Computed properties of Ga3B2N5 (I-4m2)

This crystal was derived from Ga3Al2N5 (I-4m2; itself made from GaN by substitution) by replacing Al by B.

Method
We optimised the atoms and lattice with plane-wave r2SCAN in VASP, keeping the symmetry. We then ran the hybrid HSE06 (VASP) on the result. For comparison we relaxed it with PBEsol (VASP) and the machine-learned potential PET-OMat-S.

Computing times, on virtual CPUs of a shared Intel Xeon server
Method | k-points | One run
r2SCAN (VASP) | 9×9×9 | 4.5 min on 1 CPU
PBEsol (VASP) | 9×9×9 | 1.8 min on 1 CPU
TPSS (VASP) | 9×9×9 | 1.8 min on 4 CPUs
HSE06 (VASP) | 5×5×5 | 6.6 min on 16 CPUs
PET-OMat-S | n/a | under 1 s on 1 CPU
One run is the wall time to compute the 10-atom cell from scratch, at fixed geometry with those k-points, plus any analysis of its bands, orbitals and charges, which differs between methods.

Properties
Property | Method and value
Band gap (eV) | r2SCAN gives 3.36, HSE06 gives 4.26, PBEsol gives 2.93
Formation energy (eV/atom) | r2SCAN gives −0.615, PBEsol gives −0.615, PET-OMat-S gives −0.484
Volume per atom (Å³) | r2SCAN gives 9.00, PBEsol gives 8.93, PET-OMat-S gives 9.17
Bulk modulus (GPa) | PET-OMat-S gives 225
Harmonic-mean electron mass (m_e) | r2SCAN gives 0.344
Harmonic-mean hole mass (m_e) | r2SCAN gives 0.51, PBEsol gives 0.52

In r2SCAN the gap is direct; the valence edge is mainly N p; the conduction edge is mainly N s and Ga s.

Stability
At 0 K, PET-OMat-S finds no imaginary vibration in a supercell of 40 atoms.

Structure
The crystal is tetragonal (I-4m2). Its primitive cell in fractional coordinates:
a, b, c = 2.891, 2.891, 10.959 Å; α, β, γ = 97.58°, 82.42°, 90°
N 0.6353 0.8647 0.7295
N 0.25 0.25 0.5
N 0.8647 0.6353 0.2705
N 0.4422 0.0578 0.1156
N 0.0578 0.4422 0.8844
B 0.5965 0.4035 0.807
B 0.4035 0.5965 0.193
Ga 0.1931 0.8069 0.6138
Ga 0.8069 0.1931 0.3862
Ga 0 0 0

Ga has 4 N at 1.89 to 1.91 Å; B has 4 N at 1.67 Å.